Relaxed structures: Cd4Hg2S3Se3

In Cd4Hg2S3Se3, one Cd atom in 8 (site 4 of 4) was replaced by Li, In or Au. All runs used one cell of 24 atoms, in which the atoms and the lattice relaxed.

Cd4Hg2S3Se3 (Pmm2), relaxed in N12 (VASP):
{"group": "Pmm2", "cell": {"a": 4.245, "b": 4.246, "c": 17.931}, "sites": [["Cd", "1a", 0, 0, 0.6713], ["Cd", "1d", 0.5, 0.5, 0.1621], ["Cd", "1d", 0.5, 0.5, 0.497], ["Cd", "1d", 0.5, 0.5, 0.8452], ["Hg", "1a", 0, 0, 0.0039], ["Hg", "1a", 0, 0, 0.3208], ["S", "1b", 0, 0.5, 0.2399], ["S", "1b", 0, 0.5, 0.9232], ["S", "1c", 0.5, 0, 0.0843], ["Se", "1b", 0, 0.5, 0.5841], ["Se", "1c", 0.5, 0, 0.41], ["Se", "1c", 0.5, 0, 0.7583]]}

Cd4Hg2S3Se3 (Pmm2), relaxed in HSE06 (our DFT code):
{"group": "Pmm2", "cell": {"a": 4.266, "b": 4.266, "c": 18.033}, "sites": [["Cd", "1b", 0, 0.5, 0.329], ["Cd", "1c", 0.5, 0, 0.1547], ["Cd", "1c", 0.5, 0, 0.5036], ["Cd", "1c", 0.5, 0, 0.8376], ["Hg", "1b", 0, 0.5, 0.6789], ["Hg", "1b", 0, 0.5, 0.9959], ["S", "1a", 0, 0, 0.9161], ["S", "1d", 0.5, 0.5, 0.0761], ["S", "1d", 0.5, 0.5, 0.7592], ["Se", "1a", 0, 0, 0.2419], ["Se", "1a", 0, 0, 0.5907], ["Se", "1d", 0.5, 0.5, 0.4163]]}

Li substituting for Cd (site 4 of 4) in Cd4Hg2S3Se3 (Pmm2), 1 in 8, relaxed in r2SCAN (our DFT code):
24
Lattice="4.2278 4.2487 0 4.2278 -4.2487 0 -4.2278 0 -17.8769" pbc="T T T"
S 0.002 -2.124 -16.575
S -0.002 2.124 -16.575
Cd 2.114 -2.124 -15.177
Cd 2.114 2.124 -15.181
Se -2.114 -0.001 -13.582
Se 2.114 0.001 -13.582
Cd 0 0 -12.005
Cd 4.228 0 -12.005
Se 0.002 -2.124 -10.42
Se -0.002 2.124 -10.42
Cd 2.114 -2.124 -8.818
Cd 2.114 2.124 -8.825
Se 2.114 0.002 -7.263
Se 6.342 -0.002 -7.263
Hg 0 0 -5.568
Hg 4.228 0 -5.568
S 4.176 -2.124 -4.226
S 4.28 2.124 -4.226
Li 2.114 -2.124 -2.886
Cd 2.114 2.124 -2.873
S 2.114 -0.058 -1.588
S 6.342 0.058 -1.588
Hg 0 0 -0.215
Hg 4.228 0 -0.215

Li substituting for Cd (site 4 of 4) in Cd4Hg2S3Se3 (Pmm2), 1 in 8, relaxed in PBEsol (our DFT code):
24
Lattice="4.1895 4.21 0 4.1895 -4.21 0 -4.1895 0 -17.737" pbc="T T T"
S 0.001 -2.105 -16.448
S -0.001 2.105 -16.448
Cd 2.095 -2.105 -15.06
Cd 2.095 2.105 -15.062
Se -2.095 0 -13.477
Se 2.095 0 -13.477
Cd 0 0 -11.911
Cd 4.189 0 -11.911
Se 0.001 -2.105 -10.339
Se -0.001 2.105 -10.339
Cd 2.095 2.105 -8.755
Cd 2.095 -2.105 -8.75
Se 2.095 0.002 -7.204
Se 6.284 -0.002 -7.204
Hg 0 0 -5.53
Hg 4.189 0 -5.53
S 4.139 -2.105 -4.193
S 4.24 2.105 -4.193
Li 2.095 -2.105 -2.863
Cd 2.095 2.105 -2.851
S 2.095 -0.056 -1.574
S 6.284 0.056 -1.574
Hg 0 0 -0.207
Hg 4.189 0 -0.207

Li substituting for Cd (site 4 of 4) in Cd4Hg2S3Se3 (Pmm2), 1 in 8, relaxed in N12 (VASP):
24
Lattice="4.2063 4.2283 0 4.2063 -4.2283 0 -4.2063 0 -17.837" pbc="T T T"
S 0 -2.114 -16.525
S 0 2.114 -16.525
Cd 2.103 -2.114 -15.146
Cd 2.103 2.114 -15.147
Se -2.103 0 -13.55
Se 2.103 0 -13.55
Cd 0 0 -11.983
Cd 4.206 0 -11.983
Se 0.001 -2.114 -10.403
Se -0.001 2.114 -10.403
Cd 2.103 -2.114 -8.807
Cd 2.103 2.114 -8.812
Se 2.103 0.002 -7.259
Se 6.309 -0.002 -7.259
Hg 0 0 -5.555
Hg 4.206 0 -5.555
S 4.162 -2.114 -4.217
S 4.251 2.114 -4.217
Li 2.103 -2.114 -2.872
Cd 2.103 2.114 -2.861
S 2.103 -0.05 -1.578
S 6.309 0.05 -1.578
Hg 0 0 -0.211
Hg 4.206 0 -0.211

Li substituting for Cd (site 4 of 4) in Cd4Hg2S3Se3 (Pmm2), 1 in 8, relaxed in r2SCAN+D3(BJ)-ATM (our DFT code):
24
Lattice="4.2103 4.2321 0 4.2103 -4.2321 0 -4.2103 0 -17.7869" pbc="T T T"
S 0.003 -2.116 -16.499
S -0.003 2.116 -16.499
Cd 2.105 -2.116 -15.103
Cd 2.105 2.116 -15.111
Se -2.105 -0.002 -13.516
Se 2.105 0.002 -13.516
Cd 0 0 -11.945
Cd 4.21 0 -11.945
Se 0.003 -2.116 -10.366
Se -0.003 2.116 -10.366
Cd 2.105 -2.116 -8.767
Cd 2.105 2.116 -8.778
Se 2.105 0.004 -7.22
Se 6.315 -0.004 -7.22
Hg 0 0 -5.533
Hg 4.21 0 -5.533
S 4.151 -2.116 -4.195
S 4.27 2.116 -4.195
Li 2.105 -2.116 -2.872
Cd 2.105 2.116 -2.858
S 2.105 -0.066 -1.59
S 6.315 0.066 -1.59
Hg 0 0 -0.221
Hg 4.21 0 -0.221

Li substituting for Cd (site 4 of 4) in Cd4Hg2S3Se3 (Pmm2), 1 in 8, relaxed in HSE06 (our DFT code):
24
Lattice="4.2274 4.248 0 4.2274 -4.248 0 -4.2274 0 -17.9367" pbc="T T T"
S 0 -2.124 -16.63
S -0.001 2.124 -16.63
Cd 2.114 -2.124 -15.23
Cd 2.114 2.124 -15.231
Se -2.114 0 -13.623
Se 2.114 0 -13.623
Cd 0 0 -12.046
Cd 4.227 0 -12.046
Se 0.001 -2.124 -10.452
Se -0.001 2.124 -10.452
Cd 2.114 2.124 -8.853
Cd 2.114 -2.124 -8.85
Se 2.114 0.001 -7.287
Se 6.341 -0.001 -7.287
Hg 0 0 -5.593
Hg 4.227 0 -5.593
S 4.182 -2.124 -4.258
S 4.273 2.124 -4.258
Li 2.114 -2.124 -2.894
Cd 2.114 2.124 -2.881
S 2.114 -0.053 -1.582
S 6.341 0.053 -1.582
Hg 0 0 -0.212
Hg 4.227 0 -0.212

In substituting for Cd (site 4 of 4) in Cd4Hg2S3Se3 (Pmm2), 1 in 8, relaxed in r2SCAN (our DFT code):
24
Lattice="4.2766 4.2916 0 4.2766 -4.2916 0 -4.2766 0 -18.1043" pbc="T T T"
Hg 0 0 -18.098
Hg 4.277 0 -18.098
S 0.007 -2.146 -16.69
S -0.007 2.146 -16.69
Cd 2.138 -2.146 -15.257
Cd 2.138 2.146 -15.275
Se -2.138 -0.005 -13.714
Se 2.138 0.005 -13.714
Cd 0 0 -12.149
Cd 4.277 0 -12.149
Se 0.006 -2.146 -10.586
Se -0.006 2.146 -10.586
Cd 2.138 -2.146 -9.012
Cd 2.138 2.146 -9.036
Se 2.138 0.009 -7.455
Se 6.415 -0.009 -7.455
Hg 0 0 -5.872
Hg 4.277 0 -5.872
S 4.241 -2.146 -4.343
S 4.313 2.146 -4.343
In 2.138 -2.146 -2.934
Cd 2.138 2.146 -2.935
S 2.138 -0.034 -1.546
S 6.415 0.034 -1.546

In substituting for Cd (site 4 of 4) in Cd4Hg2S3Se3 (Pmm2), 1 in 8, relaxed in PBEsol (our DFT code):
24
Lattice="4.2411 4.2505 0 4.2411 -4.2505 0 -4.2411 0 -17.9525" pbc="T T T"
S 0.006 -2.125 -16.55
S -0.006 2.125 -16.55
Cd 2.121 2.125 -15.15
Cd 2.121 -2.125 -15.134
Se -2.121 -0.005 -13.599
Se 2.121 0.005 -13.599
Cd 0 0 -12.048
Cd 4.241 0 -12.048
Se 0.006 -2.125 -10.497
Se -0.006 2.125 -10.497
Cd 2.121 2.125 -8.96
Cd 2.121 -2.125 -8.937
Se 2.121 0.009 -7.39
Se 6.362 -0.009 -7.39
Hg 0 0 -5.819
Hg 4.241 0 -5.819
S 4.219 -2.125 -4.32
S 4.263 2.125 -4.32
In 2.121 -2.125 -2.91
Cd 2.121 2.125 -2.911
S 2.121 -0.02 -1.514
S 6.362 0.02 -1.514
Hg 0 0 0
Hg 4.241 0 0

In substituting for Cd (site 4 of 4) in Cd4Hg2S3Se3 (Pmm2), 1 in 8, relaxed in N12 (VASP):
24
Lattice="4.2591 4.2669 0 4.2591 -4.2669 0 -4.2591 0 -18.051" pbc="T T T"
Hg -4.259 0 -18.048
Hg 0 0 -18.048
S 0.007 -2.133 -16.637
S -0.007 2.133 -16.637
Cd 2.13 -2.133 -15.213
Cd 2.13 2.133 -15.23
Se -2.13 -0.005 -13.675
Se 2.13 0.005 -13.675
Cd 0 0 -12.117
Cd 4.259 0 -12.117
Se 0.005 -2.133 -10.558
Se -0.005 2.133 -10.558
Cd 2.13 -2.133 -8.994
Cd 2.13 2.133 -9.013
Se 2.13 0.008 -7.435
Se 6.389 -0.008 -7.435
Hg 0 0 -5.856
Hg 4.259 0 -5.856
S 4.219 -2.133 -4.313
S 4.299 2.133 -4.313
In 2.13 -2.133 -2.922
Cd 2.13 2.133 -2.926
S 2.13 -0.037 -1.543
S 6.389 0.037 -1.543

In substituting for Cd (site 4 of 4) in Cd4Hg2S3Se3 (Pmm2), 1 in 8, relaxed in r2SCAN+D3(BJ)-ATM (our DFT code):
24
Lattice="4.2588 4.2755 0 4.2588 -4.2755 0 -4.2588 0 -18.0267" pbc="T T T"
Hg 0 0 -18.022
Hg 4.259 0 -18.022
S 0.007 -2.138 -16.619
S -0.007 2.138 -16.619
Cd 2.129 -2.138 -15.193
Cd 2.129 2.138 -15.212
Se -2.129 -0.005 -13.657
Se 2.129 0.005 -13.657
Cd 0 0 -12.097
Cd 4.259 0 -12.097
Se 0.007 -2.138 -10.542
Se -0.007 2.138 -10.542
Cd 2.129 -2.138 -8.971
Cd 2.129 2.138 -8.998
Se 2.129 0.01 -7.422
Se 6.388 -0.01 -7.422
Hg 0 0 -5.843
Hg 4.259 0 -5.843
S 4.224 -2.138 -4.325
S 4.293 2.138 -4.325
In 2.129 -2.138 -2.92
Cd 2.129 2.138 -2.921
S 2.129 -0.032 -1.538
S 6.388 0.032 -1.538

In substituting for Cd (site 4 of 4) in Cd4Hg2S3Se3 (Pmm2), 1 in 8, relaxed in HSE06 (our DFT code):
24
Lattice="4.2803 4.2917 0 4.2803 -4.2917 0 -4.2803 0 -18.131" pbc="T T T"
S 0.007 -2.146 -16.727
S -0.007 2.146 -16.727
Cd 2.14 -2.146 -15.283
Cd 2.14 2.146 -15.3
Se -2.14 -0.004 -13.734
Se 2.14 0.004 -13.734
Cd 0 0 -12.165
Cd 4.28 0 -12.165
Se 0.006 -2.146 -10.597
Se -0.006 2.146 -10.597
Cd 2.14 -2.146 -9.021
Cd 2.14 2.146 -9.043
Se 2.14 0.009 -7.452
Se 6.42 -0.009 -7.452
Hg 0 0 -5.882
Hg 4.28 0 -5.882
S 4.239 -2.146 -4.351
S 4.321 2.146 -4.351
In 2.14 -2.146 -2.941
Cd 2.14 2.146 -2.941
S 2.14 -0.039 -1.547
S 6.42 0.039 -1.547
Hg 0 0 0
Hg 4.28 0 0

Au substituting for Cd (site 4 of 4) in Cd4Hg2S3Se3 (Pmm2), 1 in 8, relaxed in r2SCAN (our DFT code) (doubtful):
24
Lattice="4.2549 4.2709 0 4.2549 -4.2709 0 -4.2549 0 -17.8101" pbc="T T T"
S 0.002 -2.135 -16.5
S -0.002 2.135 -16.5
Cd 2.127 -2.135 -15.089
Cd 2.127 2.135 -15.095
Se -2.127 -0.002 -13.524
Se 2.127 0.002 -13.524
Cd 0 0 -11.955
Cd 4.255 0 -11.955
Se 0.002 -2.135 -10.385
Se -0.002 2.135 -10.385
Cd 2.127 -2.135 -8.805
Cd 2.127 2.135 -8.814
Se 2.127 0.004 -7.249
Se 6.382 -0.004 -7.249
Hg 0 0 -5.626
Hg 4.255 0 -5.626
S 4.212 -2.135 -4.222
S 4.298 2.135 -4.222
Au 2.127 -2.135 -2.873
Cd 2.127 2.135 -2.888
S 2.127 -0.032 -1.567
S 6.382 0.032 -1.567
Hg 0 0 -0.146
Hg 4.255 0 -0.146

Au substituting for Cd (site 4 of 4) in Cd4Hg2S3Se3 (Pmm2), 1 in 8, relaxed in PBEsol (our DFT code):
24
Lattice="4.2086 4.225 0 4.2086 -4.225 0 -4.2086 0 -17.7239" pbc="T T T"
S 0.002 -2.112 -16.42
S -0.002 2.112 -16.42
Cd 2.104 -2.112 -15.016
Cd 2.104 2.112 -15.021
Se -2.104 -0.001 -13.459
Se 2.104 0.001 -13.459
Cd 0 0 -11.897
Cd 4.209 0 -11.897
Se 0.002 -2.112 -10.335
Se -0.002 2.112 -10.335
Cd 2.104 -2.112 -8.764
Cd 2.104 2.112 -8.772
Se 2.104 0.004 -7.214
Se 6.313 -0.004 -7.214
Hg 0 0 -5.6
Hg 4.209 0 -5.6
S 4.16 -2.112 -4.203
S 4.258 2.112 -4.203
Au 2.104 -2.112 -2.865
Cd 2.104 2.112 -2.869
S 2.104 -0.042 -1.559
S 6.313 0.042 -1.559
Hg 0 0 -0.141
Hg 4.209 0 -0.141

Au substituting for Cd (site 4 of 4) in Cd4Hg2S3Se3 (Pmm2), 1 in 8, relaxed in N12 (VASP):
24
Lattice="4.2261 4.2424 0 4.2261 -4.2424 0 -4.2261 0 -17.8277" pbc="T T T"
S 0.002 -2.121 -16.502
S -0.002 2.121 -16.502
Cd 2.113 -2.121 -15.099
Cd 2.113 2.121 -15.103
Se -2.113 -0.001 -13.535
Se 2.113 0.001 -13.535
Cd 0 0 -11.969
Cd 4.226 0 -11.969
Se 0.002 -2.121 -10.4
Se -0.002 2.121 -10.4
Cd 2.113 -2.121 -8.824
Cd 2.113 2.121 -8.832
Se 2.113 0.004 -7.268
Se 6.339 -0.004 -7.268
Hg 0 0 -5.639
Hg 4.226 0 -5.639
S 4.183 -2.121 -4.228
S 4.269 2.121 -4.228
Au 2.113 -2.121 -2.875
Cd 2.113 2.121 -2.885
S 2.113 -0.032 -1.563
S 6.339 0.032 -1.563
Hg 0 0 -0.137
Hg 4.226 0 -0.137

Au substituting for Cd (site 4 of 4) in Cd4Hg2S3Se3 (Pmm2), 1 in 8, relaxed in r2SCAN+D3(BJ)-ATM (our DFT code):
24
Lattice="4.2663 4.2688 0 4.2663 -4.2688 0 -4.2663 0 -17.5623" pbc="T T T"
S 0.004 -2.134 -16.281
S -0.004 2.134 -16.281
Cd 2.133 -2.134 -14.889
Cd 2.133 2.134 -14.9
Se -2.133 -0.003 -13.341
Se 2.133 0.003 -13.341
Cd 0 0 -11.792
Cd 4.266 0 -11.792
Se 0.003 -2.134 -10.235
Se -0.003 2.134 -10.235
Cd 2.133 -2.134 -8.676
Cd 2.133 2.134 -8.685
Se 2.133 0.004 -7.133
Se 6.399 -0.004 -7.133
Hg 0 0 -5.536
Hg 4.266 0 -5.536
S 4.231 -2.134 -4.142
S 4.302 2.134 -4.142
Au 2.133 -2.134 -2.847
Cd 2.133 2.134 -2.844
S 2.133 -0.035 -1.554
S 6.399 0.035 -1.554
Hg 0 0 -0.158
Hg 4.266 0 -0.158

Au substituting for Cd (site 4 of 4) in Cd4Hg2S3Se3 (Pmm2), 1 in 8, relaxed in HSE06 (our DFT code):
24
Lattice="4.2448 4.264 0 4.2448 -4.264 0 -4.2448 0 -17.926" pbc="T T T"
S 0.002 -2.132 -16.606
S -0.002 2.132 -16.606
Cd 2.122 -2.132 -15.183
Cd 2.122 2.132 -15.189
Se -2.122 -0.001 -13.607
Se 2.122 0.001 -13.607
Cd 0 0 -12.029
Cd 4.245 0 -12.029
Se 0.002 -2.132 -10.449
Se -0.002 2.132 -10.449
Cd 2.122 -2.132 -8.862
Cd 2.122 2.132 -8.869
Se 2.122 0.003 -7.294
Se 6.367 -0.003 -7.294
Hg 0 0 -5.673
Hg 4.245 0 -5.673
S 4.209 -2.132 -4.272
S 4.281 2.132 -4.272
Au 2.122 -2.132 -2.916
Cd 2.122 2.132 -2.894
S 2.122 -0.033 -1.564
S 6.367 0.033 -1.564
Hg 0 0 -0.143
Hg 4.245 0 -0.143
